Relaxed structures: In3AlO6

In In3AlO6, every In atom was replaced by Sc, Ga or Y. Each began in the structure of In3AlO6, and the atoms and the lattice relaxed within its symmetry.

Y3AlO6 (R3), held on the lattice of In3AlO6, relaxed in PBEsol (Quantum ESPRESSO):
{"group": "R3", "cell": {"a": 5.326, "c": 14.033}, "sites": [["Al", "3a", 0, 0, 0.1513], ["O", "9b", 0.0289, 0.7418, 0.2398], ["O", "9b", 0.0623, 0.3411, 0.7495], ["Y", "3a", 0, 0, 0.3715], ["Y", "3a", 0, 0, 0.6438], ["Y", "3a", 0, 0, 0.8656]]}
